Relaxed structures: La4GeSi3

Biaxial strain was applied to La4GeSi3 in the (001) plane. Positive strain is tensile. Indices refer to the conventional cell of the ordered crystal (Pmm2). The atoms and the rest of the lattice relaxed, so that the only stress is the imposed one.

La4GeSi3 (Pmm2), relaxed in r2SCAN:
{"group": "Pmm2", "cell": {"a": 4.025, "b": 4.61, "c": 11.295}, "sites": [["Ge", "1a", 0, 0, 0.7093], ["La", "1a", 0, 0, 0.9985], ["La", "1b", 0, 0.5, 0.4959], ["La", "1c", 0.5, 0, 0.2772], ["La", "1d", 0.5, 0.5, 0.7778], ["Si", "1b", 0, 0.5, 0.205], ["Si", "1c", 0.5, 0, 0.5649], ["Si", "1d", 0.5, 0.5, 0.0688]]}

La4GeSi3 (Pmm2), relaxed in PBEsol:
{"group": "Pmm2", "cell": {"a": 3.973, "b": 4.515, "c": 11.177}, "sites": [["Ge", "1a", 0, 0, 0.7087], ["La", "1a", 0, 0, 0.9977], ["La", "1b", 0, 0.5, 0.4948], ["La", "1c", 0.5, 0, 0.278], ["La", "1d", 0.5, 0.5, 0.779], ["Si", "1b", 0, 0.5, 0.2049], ["Si", "1c", 0.5, 0, 0.5653], ["Si", "1d", 0.5, 0.5, 0.0691]]}

La4GeSi3 (Pmm2), relaxed in HISS:
{"group": "Pmm2", "cell": {"a": 4.008, "b": 4.613, "c": 11.239}, "sites": [["Ge", "1a", 0, 0, 0.7091], ["La", "1a", 0, 0, 0.9993], ["La", "1b", 0, 0.5, 0.4967], ["La", "1c", 0.5, 0, 0.2765], ["La", "1d", 0.5, 0.5, 0.7771], ["Si", "1b", 0, 0.5, 0.2055], ["Si", "1c", 0.5, 0, 0.5648], ["Si", "1d", 0.5, 0.5, 0.0684]]}

La4GeSi3 (Pmm2), relaxed in HSE06:
{"group": "Pmm2", "cell": {"a": 4.015, "b": 4.605, "c": 11.245}, "sites": [["Ge", "1a", 0, 0, 0.7097], ["La", "1a", 0, 0, 0.9994], ["La", "1b", 0, 0.5, 0.4967], ["La", "1c", 0.5, 0, 0.2765], ["La", "1d", 0.5, 0.5, 0.7771], ["Si", "1b", 0, 0.5, 0.206], ["Si", "1c", 0.5, 0, 0.5641], ["Si", "1d", 0.5, 0.5, 0.0679]]}

La4GeSi3 (Pmm2), -1.5% biaxial strain in the (001) plane, relaxed in r2SCAN:
{"group": "Pmm2", "cell": {"a": 3.965, "b": 4.542, "c": 11.395}, "sites": [["Ge", "1a", 0, 0, 0.7079], ["La", "1a", 0, 0, 0.9973], ["La", "1b", 0, 0.5, 0.4948], ["La", "1c", 0.5, 0, 0.2783], ["La", "1d", 0.5, 0.5, 0.7793], ["Si", "1b", 0, 0.5, 0.204], ["Si", "1c", 0.5, 0, 0.566], ["Si", "1d", 0.5, 0.5, 0.0699]]}

La4GeSi3 (Pmm2), -1.5% biaxial strain in the (001) plane, relaxed in PBEsol:
{"group": "Pmm2", "cell": {"a": 3.913, "b": 4.447, "c": 11.276}, "sites": [["Ge", "1a", 0, 0, 0.7074], ["La", "1a", 0, 0, 0.9965], ["La", "1b", 0, 0.5, 0.4936], ["La", "1c", 0.5, 0, 0.2792], ["La", "1d", 0.5, 0.5, 0.7805], ["Si", "1b", 0, 0.5, 0.204], ["Si", "1c", 0.5, 0, 0.5662], ["Si", "1d", 0.5, 0.5, 0.0701]]}

La4GeSi3 (Pmm2), -1.5% biaxial strain in the (001) plane, relaxed in HISS:
{"group": "Pmm2", "cell": {"a": 3.947, "b": 4.546, "c": 11.321}, "sites": [["Ge", "1a", 0, 0, 0.7079], ["La", "1a", 0, 0, 0.9985], ["La", "1b", 0, 0.5, 0.4959], ["La", "1c", 0.5, 0, 0.2772], ["La", "1d", 0.5, 0.5, 0.7781], ["Si", "1b", 0, 0.5, 0.2044], ["Si", "1c", 0.5, 0, 0.5659], ["Si", "1d", 0.5, 0.5, 0.0695]]}

La4GeSi3 (Pmm2), -1.5% biaxial strain in the (001) plane, relaxed in HSE06:
{"group": "Pmm2", "cell": {"a": 3.954, "b": 4.539, "c": 11.329}, "sites": [["Ge", "1a", 0, 0, 0.7085], ["La", "1a", 0, 0, 0.9985], ["La", "1b", 0, 0.5, 0.4958], ["La", "1c", 0.5, 0, 0.2773], ["La", "1d", 0.5, 0.5, 0.7782], ["Si", "1b", 0, 0.5, 0.2049], ["Si", "1c", 0.5, 0, 0.5652], ["Si", "1d", 0.5, 0.5, 0.0691]]}

La4GeSi3 (Pmm2), -0.75% biaxial strain in the (001) plane, relaxed in r2SCAN:
{"group": "Pmm2", "cell": {"a": 3.995, "b": 4.576, "c": 11.345}, "sites": [["Ge", "1a", 0, 0, 0.7086], ["La", "1a", 0, 0, 0.9979], ["La", "1b", 0, 0.5, 0.4953], ["La", "1c", 0.5, 0, 0.2777], ["La", "1d", 0.5, 0.5, 0.7786], ["Si", "1b", 0, 0.5, 0.2045], ["Si", "1c", 0.5, 0, 0.5654], ["Si", "1d", 0.5, 0.5, 0.0693]]}

La4GeSi3 (Pmm2), -0.75% biaxial strain in the (001) plane, relaxed in PBEsol:
{"group": "Pmm2", "cell": {"a": 3.943, "b": 4.481, "c": 11.226}, "sites": [["Ge", "1a", 0, 0, 0.7081], ["La", "1a", 0, 0, 0.9971], ["La", "1b", 0, 0.5, 0.4942], ["La", "1c", 0.5, 0, 0.2785], ["La", "1d", 0.5, 0.5, 0.7797], ["Si", "1b", 0, 0.5, 0.2044], ["Si", "1c", 0.5, 0, 0.5657], ["Si", "1d", 0.5, 0.5, 0.0696]]}

La4GeSi3 (Pmm2), -0.75% biaxial strain in the (001) plane, relaxed in HISS:
{"group": "Pmm2", "cell": {"a": 3.977, "b": 4.581, "c": 11.277}, "sites": [["Ge", "1a", 0, 0, 0.7085], ["La", "1a", 0, 0, 0.9989], ["La", "1b", 0, 0.5, 0.4963], ["La", "1c", 0.5, 0, 0.2769], ["La", "1d", 0.5, 0.5, 0.7776], ["Si", "1b", 0, 0.5, 0.205], ["Si", "1c", 0.5, 0, 0.5653], ["Si", "1d", 0.5, 0.5, 0.0689]]}

La4GeSi3 (Pmm2), -0.75% biaxial strain in the (001) plane, relaxed in HSE06:
{"group": "Pmm2", "cell": {"a": 3.984, "b": 4.573, "c": 11.284}, "sites": [["Ge", "1a", 0, 0, 0.7091], ["La", "1a", 0, 0, 0.9989], ["La", "1b", 0, 0.5, 0.4962], ["La", "1c", 0.5, 0, 0.2769], ["La", "1d", 0.5, 0.5, 0.7776], ["Si", "1b", 0, 0.5, 0.2055], ["Si", "1c", 0.5, 0, 0.5646], ["Si", "1d", 0.5, 0.5, 0.0684]]}

La4GeSi3 (Pmm2), +0.75% biaxial strain in the (001) plane, relaxed in r2SCAN:
{"group": "Pmm2", "cell": {"a": 4.055, "b": 4.645, "c": 11.247}, "sites": [["Ge", "1a", 0, 0, 0.7099], ["La", "1a", 0, 0, 0.9991], ["La", "1b", 0, 0.5, 0.4965], ["La", "1c", 0.5, 0, 0.2766], ["La", "1d", 0.5, 0.5, 0.7772], ["Si", "1b", 0, 0.5, 0.2055], ["Si", "1c", 0.5, 0, 0.5643], ["Si", "1d", 0.5, 0.5, 0.0683]]}

La4GeSi3 (Pmm2), +0.75% biaxial strain in the (001) plane, relaxed in PBEsol:
{"group": "Pmm2", "cell": {"a": 4.003, "b": 4.549, "c": 11.13}, "sites": [["Ge", "1a", 0, 0, 0.7092], ["La", "1a", 0, 0, 0.9984], ["La", "1b", 0, 0.5, 0.4953], ["La", "1c", 0.5, 0, 0.2774], ["La", "1d", 0.5, 0.5, 0.7783], ["Si", "1b", 0, 0.5, 0.2053], ["Si", "1c", 0.5, 0, 0.5649], ["Si", "1d", 0.5, 0.5, 0.0687]]}

La4GeSi3 (Pmm2), +0.75% biaxial strain in the (001) plane, relaxed in HISS:
{"group": "Pmm2", "cell": {"a": 4.037, "b": 4.65, "c": 11.199}, "sites": [["Ge", "1a", 0, 0, 0.7096], ["La", "1a", 0, 0, 0.9997], ["La", "1b", 0, 0.5, 0.497], ["La", "1c", 0.5, 0, 0.2762], ["La", "1d", 0.5, 0.5, 0.7767], ["Si", "1b", 0, 0.5, 0.206], ["Si", "1c", 0.5, 0, 0.5643], ["Si", "1d", 0.5, 0.5, 0.0679]]}

La4GeSi3 (Pmm2), +0.75% biaxial strain in the (001) plane, relaxed in HSE06:
{"group": "Pmm2", "cell": {"a": 4.044, "b": 4.642, "c": 11.203}, "sites": [["Ge", "1a", 0, 0, 0.7103], ["La", "1a", 0, 0, 0.9998], ["La", "1b", 0, 0.5, 0.497], ["La", "1c", 0.5, 0, 0.2761], ["La", "1d", 0.5, 0.5, 0.7767], ["Si", "1b", 0, 0.5, 0.2065], ["Si", "1c", 0.5, 0, 0.5635], ["Si", "1d", 0.5, 0.5, 0.0673]]}

La4GeSi3 (Pmm2), +1.5% biaxial strain in the (001) plane, relaxed in r2SCAN:
{"group": "Pmm2", "cell": {"a": 4.085, "b": 4.68, "c": 11.2}, "sites": [["Ge", "1a", 0, 0, 0.7105], ["La", "1a", 0, 0, 0.9997], ["La", "1b", 0, 0.5, 0.497], ["La", "1c", 0.5, 0, 0.2761], ["La", "1d", 0.5, 0.5, 0.7765], ["Si", "1b", 0, 0.5, 0.2059], ["Si", "1c", 0.5, 0, 0.5638], ["Si", "1d", 0.5, 0.5, 0.0678]]}

La4GeSi3 (Pmm2), +1.5% biaxial strain in the (001) plane, relaxed in PBEsol:
{"group": "Pmm2", "cell": {"a": 4.032, "b": 4.582, "c": 11.084}, "sites": [["Ge", "1a", 0, 0, 0.7097], ["La", "1a", 0, 0, 0.999], ["La", "1b", 0, 0.5, 0.4959], ["La", "1c", 0.5, 0, 0.2768], ["La", "1d", 0.5, 0.5, 0.7776], ["Si", "1b", 0, 0.5, 0.2056], ["Si", "1c", 0.5, 0, 0.5645], ["Si", "1d", 0.5, 0.5, 0.0683]]}

La4GeSi3 (Pmm2), +1.5% biaxial strain in the (001) plane, relaxed in HISS:
{"group": "Pmm2", "cell": {"a": 4.068, "b": 4.685, "c": 11.162}, "sites": [["Ge", "1a", 0, 0, 0.7101], ["La", "1a", 0, 0, 0], ["La", "1b", 0, 0.5, 0.4973], ["La", "1c", 0.5, 0, 0.2759], ["La", "1d", 0.5, 0.5, 0.7763], ["Si", "1b", 0, 0.5, 0.2064], ["Si", "1c", 0.5, 0, 0.5639], ["Si", "1d", 0.5, 0.5, 0.0674]]}

La4GeSi3 (Pmm2), +1.5% biaxial strain in the (001) plane, relaxed in HSE06:
{"group": "Pmm2", "cell": {"a": 4.074, "b": 4.677, "c": 11.166}, "sites": [["Ge", "1a", 0, 0, 0.7108], ["La", "1a", 0, 0, 0.0002], ["La", "1b", 0, 0.5, 0.4974], ["La", "1c", 0.5, 0, 0.2758], ["La", "1d", 0.5, 0.5, 0.7763], ["Si", "1b", 0, 0.5, 0.207], ["Si", "1c", 0.5, 0, 0.563], ["Si", "1d", 0.5, 0.5, 0.0669]]}

La4GeSi3 (Pmm2), +1.5% biaxial strain in the (001) plane, other dimensions held, relaxed in r2SCAN:
{"group": "Pmm2", "cell": {"a": 4.085, "b": 4.68, "c": 11.295}, "sites": [["Ge", "1a", 0, 0, 0.7102], ["La", "1a", 0, 0, 0.9997], ["La", "1b", 0, 0.5, 0.4971], ["La", "1c", 0.5, 0, 0.2761], ["La", "1d", 0.5, 0.5, 0.7765], ["Si", "1b", 0, 0.5, 0.2056], ["Si", "1c", 0.5, 0, 0.564], ["Si", "1d", 0.5, 0.5, 0.0681]]}

La4GeSi3 (Pmm2), +1.5% biaxial strain in the (001) plane, other dimensions held, relaxed in PBEsol:
{"group": "Pmm2", "cell": {"a": 4.032, "b": 4.582, "c": 11.177}, "sites": [["Ge", "1a", 0, 0, 0.7094], ["La", "1a", 0, 0, 0.999], ["La", "1b", 0, 0.5, 0.496], ["La", "1c", 0.5, 0, 0.2768], ["La", "1d", 0.5, 0.5, 0.7775], ["Si", "1b", 0, 0.5, 0.2054], ["Si", "1c", 0.5, 0, 0.5647], ["Si", "1d", 0.5, 0.5, 0.0686]]}

La4GeSi3 (Pmm2), +1.5% biaxial strain in the (001) plane, other dimensions held, relaxed in HISS:
{"group": "Pmm2", "cell": {"a": 4.068, "b": 4.685, "c": 11.238}, "sites": [["Ge", "1a", 0, 0, 0.7099], ["La", "1a", 0, 0, 0.0001], ["La", "1b", 0, 0.5, 0.4974], ["La", "1c", 0.5, 0, 0.2758], ["La", "1d", 0.5, 0.5, 0.7763], ["Si", "1b", 0, 0.5, 0.2062], ["Si", "1c", 0.5, 0, 0.5641], ["Si", "1d", 0.5, 0.5, 0.0677]]}

La4GeSi3 (Pmm2), +1.5% biaxial strain in the (001) plane, other dimensions held, relaxed in HSE06:
{"group": "Pmm2", "cell": {"a": 4.074, "b": 4.677, "c": 11.243}, "sites": [["Ge", "1a", 0, 0, 0.7106], ["La", "1a", 0, 0, 0.0002], ["La", "1b", 0, 0.5, 0.4975], ["La", "1c", 0.5, 0, 0.2757], ["La", "1d", 0.5, 0.5, 0.7762], ["Si", "1b", 0, 0.5, 0.2068], ["Si", "1c", 0.5, 0, 0.5632], ["Si", "1d", 0.5, 0.5, 0.0671]]}
